Crystal record: V5MoFe4 (P4/mmm)

The starting structure is a calculated one from the Alexandria database (agm003649086).

We optimised the atoms and lattice with plane-wave r2SCAN in our DFT code, keeping the symmetry. For comparison we relaxed it with PBEsol (our DFT code) and the machine-learned potential MACE-MPA-0.

Computing times, on virtual CPUs of a shared AMD EPYC server
Method | k-points | One run
r2SCAN (our DFT code) | 11×11×2 | 1.7 min on 1 CPU
r2SCAN (VASP) | 11×11×2 | not given
PBEsol (our DFT code) | 11×11×2 | 50 s on 1 CPU
r2SCAN (our DFT code, second run) | 11×11×2 | 80 s on 1 CPU
MACE-MPA-0 | n/a | under 1 s on 1 CPU
PBEsol+DMFT (w2dynamics) | 12×12×2 | not given
One run is the wall time to compute the 10-atom cell from scratch, at fixed geometry with those k-points, plus any analysis of its bands, orbitals and charges, which differs between methods. DMFT's k-points and times are for primitive cells, which can have fewer atoms, and one run covers its bands and all the iterations of its loop.

r2SCAN tends to overstate a metal's moments. The density of states is a broadened average over interpolated bands, and can be 20% or more from the value at the Fermi level itself. Bulk V5MoFe4 was computed with parallel spins. At its relaxed geometry under PBEsol, the lower of two antiparallel starts ends within 15 meV per magnetic atom, so the true order is left open. That test may not hold for r2SCAN, which finds much larger moments.

data_V5MoFe4
_symmetry_space_group_name_H-M 'P4/mmm'
_symmetry_Int_Tables_number 123
_cell_length_a 2.981
_cell_length_b 2.981
_cell_length_c 14.742
_cell_angle_alpha 90
_cell_angle_beta 90
_cell_angle_gamma 90
loop_
_atom_site_label
_atom_site_fract_x
_atom_site_fract_y
_atom_site_fract_z
V1 0 0 0
V2 0 0 0.1983
V3 0 0 0.3964
Fe1 0.5 0.5 0.0998
Fe2 0.5 0.5 0.2973
Mo1 0.5 0.5 0.5

Property | Method and value
Formation energy (eV/atom) | PBEsol gives −0.136, MACE-MPA-0 gives −0.112
Spin moment per atom (μB) | PBEsol gives 0.24
Volume per atom (Å³) | PBEsol gives 11.98, MACE-MPA-0 gives 12.57
Bulk modulus (GPa) | PBEsol gives 234, MACE-MPA-0 gives 201
Density of states at E_F (states/eV per atom) | PBEsol gives 1.10
Shear modulus (GPa) | PBEsol gives 77, MACE-MPA-0 gives 70

Local-orbital LDA in the program CP2K has no result, as it didn't converge within the allowed steps. The hybrid HSE06 in our DFT code has no result, as its electronic state failed the program's own checks. Dynamical mean-field theory (PBEsol+DMFT in w2dynamics; U = 6.6 eV and J = 0.82 eV on Fe d; U = 3.2 eV and J = 0.53 eV on Mo d; U = 4.9 eV and J = 0.64 eV on V d) describes the paramagnet at 600 K. Such results depend on U and J. The paramagnet is a metal whose quasiparticles are damped, so its mass enhancement is rough. It has a mass enhancement of 2.1 and unscreened d moments of up to 1.0 μB.

At 0 K, PBEsol finds no imaginary vibration at the zone centre.